Relaxed structures: ZrTe2

In a sheet of ZrTe2, a fraction x of the Te atoms was replaced by Se. Every composition used one cell of 12 atoms with 8 of these sites, and the atoms and the in-plane lattice relaxed.

A sheet of ZrTe2, relaxed in PBEsol (Quantum ESPRESSO):
12
Lattice="7.8327 0 0 -3.9163 6.7833 0 0 0 16.6437" pbc="T T F"
Te 1.958 1.131 6.536
Te 5.875 1.131 6.536
Te 0 4.522 6.536
Te 3.916 4.522 6.536
Zr 0 0 8.322
Zr 3.916 0 8.322
Zr -1.958 3.392 8.322
Zr 1.958 3.392 8.322
Te 0 2.261 10.107
Te 3.916 2.261 10.107
Te -1.958 5.653 10.107
Te 1.958 5.653 10.107

A sheet of Zr2Te3Se, relaxed in PBEsol (Quantum ESPRESSO):
12
Lattice="7.7103 0 0 -3.8552 6.6773 0 0 0 16.5893" pbc="T T F"
Te 1.93 1.111 6.465
Te 5.78 1.111 6.465
Te 0 4.455 6.465
Se 3.855 4.452 6.808
Zr 0 0 8.295
Zr 3.855 0 8.295
Zr -1.928 3.339 8.295
Zr 1.928 3.339 8.295
Se 0 2.226 9.782
Te 3.855 2.223 10.124
Te -1.925 5.566 10.124
Te 1.925 5.566 10.124

A sheet of ZrTeSe, relaxed in PBEsol (Quantum ESPRESSO):
12
Lattice="7.6097 0.0042 0 -3.8012 6.5839 0 0 0 16.5166" pbc="T T F"
Te 1.904 1.099 6.394
Te 0.003 4.391 6.394
Se 5.702 1.098 6.729
Se 3.802 4.39 6.729
Zr 0 0 8.258
Zr 3.805 0.002 8.258
Zr -1.901 3.292 8.258
Zr 1.904 3.294 8.258
Se 0.007 2.198 9.787
Se -1.894 5.49 9.787
Te 3.805 2.197 10.122
Te 1.905 5.489 10.122

A sheet of Zr2TeSe3, relaxed in PBEsol (Quantum ESPRESSO):
12
Lattice="7.5268 0 0 -3.7634 6.5184 0 0 0 16.444" pbc="T T F"
Te 3.763 4.346 6.333
Se 1.878 1.088 6.661
Se 5.648 1.088 6.661
Se 0 4.342 6.661
Zr 0 0 8.222
Zr 3.763 0 8.222
Zr -1.882 3.259 8.222
Zr 1.882 3.259 8.222
Se 3.763 2.177 9.783
Se -1.885 5.43 9.783
Se 1.885 5.43 9.783
Te 0 2.173 10.111
